Relaxed structures: Ba2CuF6

One point defect at a time was put into Ba2CuF6: F vacancy (5-fold site); F vacancy (12-fold site). The perfect cell has 36 atoms. Its lattice was held, and the atoms relaxed.

Ba2CuF6 (Cmce), spin-polarized, relaxed in r2SCAN:
{"group": "Cmce", "cell": {"a": 15.787, "b": 5.831, "c": 5.924}, "sites": [["Ba", "8d", 0.15, 0, 0.5], ["Cu", "4a", 0, 0, 0], ["F", "8d", 0.1188, 0, 0], ["F", "8e", 0.25, 0.248, 0.25], ["F", "8f", 0, 0.2157, 0.6689]]}

A neutral F vacancy (5-fold site) in Ba2CuF6 (Cmce), 36-atom cell, spin-polarized, relaxed in r2SCAN:
35
Lattice="0 5.831 5.9237 0 -5.831 5.9237 7.8933 -2.9155 0" pbc="T T T"
Cu 0.059 -0.04 0.02
F 3.737 -1.383 1.43
F 0.069 -1.17 1.676
F 6.034 -0.058 2.744
Ba 5.466 -2.889 2.896
Cu 0.021 -2.929 2.994
F 1.903 -2.904 2.995
Ba 2.3 0.055 3.019
F 7.803 -1.615 4.038
F 3.853 -4.385 4.444
F 4.022 -1.386 4.414
F 4.011 1.457 4.442
F 7.859 -4.574 4.779
F 0.034 4.155 4.898
Ba 5.479 -5.825 5.899
Cu 7.849 -2.931 5.925
Ba 2.382 -2.796 5.863
F 1.869 0.011 5.873
Ba 2.34 2.832 5.915
F 5.957 -2.936 5.978
Ba 5.604 0.01 5.952
F 5.872 3.091 6.025
F 0.521 -4.345 7.032
F 0.01 1.604 7.119
F 3.834 -4.375 7.372
F 3.959 -1.438 7.4
F 3.947 1.422 7.389
F 0.044 -1.318 7.796
Ba 2.304 0.013 8.793
Cu 0.013 -2.935 8.857
Ba 5.492 -2.886 8.894
F 6.026 -0.055 8.924
F 1.888 -2.896 9.019
F 0.154 1.07 10.204
F 3.793 -1.383 10.386

A neutral F vacancy (5-fold site) in Ba2CuF6 (Cmce), 36-atom cell, spin-polarized, relaxed in PBEsol:
35
Lattice="0 5.7928 5.8945 0 -5.7928 5.8945 7.8413 -2.8964 0" pbc="T T T"
Cu 0.053 -0.01 0.011
F 3.755 -1.392 1.449
F 0.106 -1.033 1.679
F 5.958 -0.015 2.847
F 1.909 -2.9 2.94
Ba 5.428 -2.89 2.921
Cu 0.022 -2.909 2.97
Ba 2.297 0.028 3.029
F 7.789 -1.632 4.071
F 3.814 -4.372 4.44
F 3.969 -1.398 4.408
F 3.951 1.434 4.415
F 0.021 -1.718 4.668
F 0.141 4.126 4.92
Ba 5.456 -5.808 5.892
F 5.91 -2.946 5.89
Cu 7.802 -2.91 5.894
Ba 2.368 -2.798 5.864
F 1.873 0.01 5.887
Ba 5.563 0.016 5.889
Ba 2.355 2.804 5.906
F 5.797 2.998 5.915
F 0.288 -4.179 6.907
F 7.821 -1.194 7.139
F 3.802 -4.379 7.335
F 3.968 -1.439 7.351
F 3.949 1.396 7.368
F 7.834 -4.137 7.73
Ba 2.313 -0.012 8.746
Cu 0.009 -2.898 8.821
F 1.9 -2.885 8.872
Ba 5.443 -2.883 8.854
F 5.972 -0.03 8.915
F 0.179 0.996 10.13
F 3.769 -1.383 10.341

A neutral F vacancy (12-fold site) in Ba2CuF6 (Cmce), 36-atom cell, spin-polarized, relaxed in r2SCAN:
35
Lattice="0 5.831 5.9237 0 -5.831 5.9237 7.8933 -2.9155 0" pbc="T T T"
Cu 0.052 -0.002 0.035
F 3.972 -1.35 1.495
F 7.804 -4.051 1.912
F 6.001 0.264 2.821
F 1.905 -2.911 2.861
Ba 5.488 -2.926 2.958
Ba 2.192 -0.101 3.075
F 7.619 -1.658 4.091
F 3.964 1.461 4.302
F 3.938 -1.465 4.47
F 3.904 -4.34 4.566
F 0.072 -1.689 4.79
F 0.21 4.141 4.829
Ba 5.617 -5.895 5.842
F 1.864 0.125 5.839
F 6.036 2.85 5.804
Ba 2.207 -2.861 5.93
Ba 5.561 0.003 5.854
Ba 2.386 2.891 5.914
Cu 7.847 -2.921 5.972
F 1.948 -5.66 6.185
F 5.955 -3.183 6.178
F 7.764 -6.987 6.953
F 7.771 -1.172 7.016
F 3.939 -1.583 7.404
F 3.986 1.417 7.376
F 0.268 -1.213 7.791
F 1.896 -3.233 8.746
Cu 0.003 -2.927 8.843
Cu 7.887 -0.001 8.848
Ba 5.697 -2.845 8.933
Ba 2.397 0.013 8.897
F 5.98 -0.012 8.979
F 0.081 1.194 9.982
F 3.921 -1.466 10.36

A neutral F vacancy (12-fold site) in Ba2CuF6 (Cmce), 36-atom cell, spin-polarized, relaxed in PBEsol:
35
Lattice="0 5.7928 5.8945 0 -5.7928 5.8945 7.8413 -2.8964 0" pbc="T T T"
Cu 0.066 0.001 0.032
F 3.971 -1.355 1.496
F 7.733 -4.024 1.894
F 1.905 -2.906 2.777
F 5.963 0.337 2.812
Ba 5.439 -2.926 2.949
Ba 2.182 -0.129 3.064
F 7.482 -1.627 4.113
F 3.933 1.452 4.269
F 3.861 -4.304 4.547
F 3.907 -1.468 4.453
F 0.115 -1.673 4.751
F 0.289 4.123 4.781
F 5.993 2.802 5.72
Ba 5.563 -5.855 5.82
Ba 5.517 0.013 5.783
F 1.85 0.185 5.781
Cu 7.784 -2.899 5.941
Ba 2.185 -2.846 5.938
Ba 2.394 2.862 5.881
F 1.962 -5.575 6.224
F 5.9 -3.224 6.189
F 7.663 -6.95 6.939
F 7.647 -1.179 7.008
F 3.982 1.395 7.33
F 3.906 -1.556 7.367
F 0.353 -1.232 7.701
F 1.89 -3.284 8.683
Cu 0.008 -2.905 8.801
Cu 7.834 0 8.804
Ba 5.644 -2.795 8.888
Ba 2.391 0.032 8.851
F 5.926 0 9.003
F 0.108 1.181 9.935
F 3.875 -1.449 10.311
